Relaxed structures: Sn2Ge2SSe3

Hydrostatic pressure was applied to Sn2Ge2SSe3. The atoms and the lattice relaxed at each pressure.

Sn2Ge2SSe3 (I4/mmm), unstable to distortion according to a learned potential, relaxed in PBEsol (VASP):
{"group": "I4/mmm", "cell": {"a": 5.712, "c": 11.471}, "sites": [["Ge", "4e", 0, 0, 0.2428], ["S", "2a", 0, 0, 0], ["Se", "2b", 0, 0, 0.5], ["Se", "4d", 0, 0.5, 0.25], ["Sn", "4c", 0, 0.5, 0]]}

Sn2Ge2SSe3 (I4/mmm), unstable to distortion according to a learned potential, relaxed in GAM (VASP):
{"group": "I4/mmm", "cell": {"a": 5.991, "c": 12.04}, "sites": [["Ge", "4e", 0, 0, 0.2397], ["S", "2a", 0, 0, 0], ["Se", "2b", 0, 0, 0.5], ["Se", "4d", 0, 0.5, 0.25], ["Sn", "4c", 0, 0.5, 0]]}

Sn2Ge2SSe3 (I4/mmm), unstable to distortion according to a learned potential, relaxed in SCAN (VASP):
{"group": "I4/mmm", "cell": {"a": 5.763, "c": 11.571}, "sites": [["Ge", "4e", 0, 0, 0.2434], ["S", "2a", 0, 0, 0], ["Se", "2b", 0, 0, 0.5], ["Se", "4d", 0, 0.5, 0.25], ["Sn", "4c", 0, 0.5, 0]]}

Sn2Ge2SSe3 (I4/mmm), at 1 GPa, relaxed in r2SCAN (VASP):
{"group": "I4/mmm", "cell": {"a": 5.741, "c": 11.528}, "sites": [["Ge", "4e", 0, 0, 0.2433], ["S", "2a", 0, 0, 0], ["Se", "2b", 0, 0, 0.5], ["Se", "4d", 0, 0.5, 0.25], ["Sn", "4c", 0, 0.5, 0]]}

Sn2Ge2SSe3 (I4/mmm), at 1 GPa, relaxed in PBEsol (VASP):
{"group": "I4/mmm", "cell": {"a": 5.682, "c": 11.411}, "sites": [["Ge", "4e", 0, 0, 0.243], ["S", "2a", 0, 0, 0], ["Se", "2b", 0, 0, 0.5], ["Se", "4d", 0, 0.5, 0.25], ["Sn", "4c", 0, 0.5, 0]]}

Sn2Ge2SSe3 (I4/mmm), at 1 GPa, relaxed in GAM (VASP):
{"group": "I4/mmm", "cell": {"a": 5.945, "c": 11.944}, "sites": [["Ge", "4e", 0, 0, 0.2405], ["S", "2a", 0, 0, 0], ["Se", "2b", 0, 0, 0.5], ["Se", "4d", 0, 0.5, 0.25], ["Sn", "4c", 0, 0.5, 0]]}

Sn2Ge2SSe3 (I4/mmm), at 1 GPa, relaxed in SCAN (VASP):
{"group": "I4/mmm", "cell": {"a": 5.733, "c": 11.509}, "sites": [["Ge", "4e", 0, 0, 0.2436], ["S", "2a", 0, 0, 0], ["Se", "2b", 0, 0, 0.5], ["Se", "4d", 0, 0.5, 0.25], ["Sn", "4c", 0, 0.5, 0]]}

Sn2Ge2SSe3 (I4/mmm), at 2 GPa, relaxed in r2SCAN (VASP):
{"group": "I4/mmm", "cell": {"a": 5.711, "c": 11.468}, "sites": [["Ge", "4e", 0, 0, 0.2433], ["S", "2a", 0, 0, 0], ["Se", "2b", 0, 0, 0.5], ["Se", "4d", 0, 0.5, 0.25], ["Sn", "4c", 0, 0.5, 0]]}

Sn2Ge2SSe3 (I4/mmm), at 2 GPa, relaxed in PBEsol (VASP):
{"group": "I4/mmm", "cell": {"a": 5.655, "c": 11.357}, "sites": [["Ge", "4e", 0, 0, 0.2431], ["S", "2a", 0, 0, 0], ["Se", "2b", 0, 0, 0.5], ["Se", "4d", 0, 0.5, 0.25], ["Sn", "4c", 0, 0.5, 0]]}

Sn2Ge2SSe3 (I4/mmm), at 2 GPa, relaxed in GAM (VASP):
{"group": "I4/mmm", "cell": {"a": 5.903, "c": 11.859}, "sites": [["Ge", "4e", 0, 0, 0.241], ["S", "2a", 0, 0, 0], ["Se", "2b", 0, 0, 0.5], ["Se", "4d", 0, 0.5, 0.25], ["Sn", "4c", 0, 0.5, 0]]}

Sn2Ge2SSe3 (I4/mmm), at 2 GPa, relaxed in SCAN (VASP):
{"group": "I4/mmm", "cell": {"a": 5.704, "c": 11.452}, "sites": [["Ge", "4e", 0, 0, 0.2437], ["S", "2a", 0, 0, 0], ["Se", "2b", 0, 0, 0.5], ["Se", "4d", 0, 0.5, 0.25], ["Sn", "4c", 0, 0.5, 0]]}

Sn2Ge2SSe3 (I4/mmm), at 3 GPa, relaxed in r2SCAN (VASP):
{"group": "I4/mmm", "cell": {"a": 5.684, "c": 11.412}, "sites": [["Ge", "4e", 0, 0, 0.2435], ["S", "2a", 0, 0, 0], ["Se", "2b", 0, 0, 0.5], ["Se", "4d", 0, 0.5, 0.25], ["Sn", "4c", 0, 0.5, 0]]}

Sn2Ge2SSe3 (I4/mmm), at 3 GPa, relaxed in PBEsol (VASP):
{"group": "I4/mmm", "cell": {"a": 5.629, "c": 11.305}, "sites": [["Ge", "4e", 0, 0, 0.2433], ["S", "2a", 0, 0, 0], ["Se", "2b", 0, 0, 0.5], ["Se", "4d", 0, 0.5, 0.25], ["Sn", "4c", 0, 0.5, 0]]}

Sn2Ge2SSe3 (I4/mmm), at 3 GPa, relaxed in GAM (VASP):
{"group": "I4/mmm", "cell": {"a": 5.864, "c": 11.781}, "sites": [["Ge", "4e", 0, 0, 0.2413], ["S", "2a", 0, 0, 0], ["Se", "2b", 0, 0, 0.5], ["Se", "4d", 0, 0.5, 0.25], ["Sn", "4c", 0, 0.5, 0]]}

Sn2Ge2SSe3 (I4/mmm), at 3 GPa, relaxed in SCAN (VASP):
{"group": "I4/mmm", "cell": {"a": 5.677, "c": 11.398}, "sites": [["Ge", "4e", 0, 0, 0.2438], ["S", "2a", 0, 0, 0], ["Se", "2b", 0, 0, 0.5], ["Se", "4d", 0, 0.5, 0.25], ["Sn", "4c", 0, 0.5, 0]]}

Sn2Ge2SSe3 (I4/mmm), at 4 GPa, relaxed in r2SCAN (VASP):
{"group": "I4/mmm", "cell": {"a": 5.658, "c": 11.36}, "sites": [["Ge", "4e", 0, 0, 0.2436], ["S", "2a", 0, 0, 0], ["Se", "2b", 0, 0, 0.5], ["Se", "4d", 0, 0.5, 0.25], ["Sn", "4c", 0, 0.5, 0]]}

Sn2Ge2SSe3 (I4/mmm), at 4 GPa, relaxed in PBEsol (VASP):
{"group": "I4/mmm", "cell": {"a": 5.605, "c": 11.256}, "sites": [["Ge", "4e", 0, 0, 0.2433], ["S", "2a", 0, 0, 0], ["Se", "2b", 0, 0, 0.5], ["Se", "4d", 0, 0.5, 0.25], ["Sn", "4c", 0, 0.5, 0]]}

Sn2Ge2SSe3 (I4/mmm), at 4 GPa, relaxed in GAM (VASP):
{"group": "I4/mmm", "cell": {"a": 5.829, "c": 11.709}, "sites": [["Ge", "4e", 0, 0, 0.2416], ["S", "2a", 0, 0, 0], ["Se", "2b", 0, 0, 0.5], ["Se", "4d", 0, 0.5, 0.25], ["Sn", "4c", 0, 0.5, 0]]}

Sn2Ge2SSe3 (I4/mmm), at 4 GPa, relaxed in SCAN (VASP):
{"group": "I4/mmm", "cell": {"a": 5.652, "c": 11.347}, "sites": [["Ge", "4e", 0, 0, 0.2439], ["S", "2a", 0, 0, 0], ["Se", "2b", 0, 0, 0.5], ["Se", "4d", 0, 0.5, 0.25], ["Sn", "4c", 0, 0.5, 0]]}
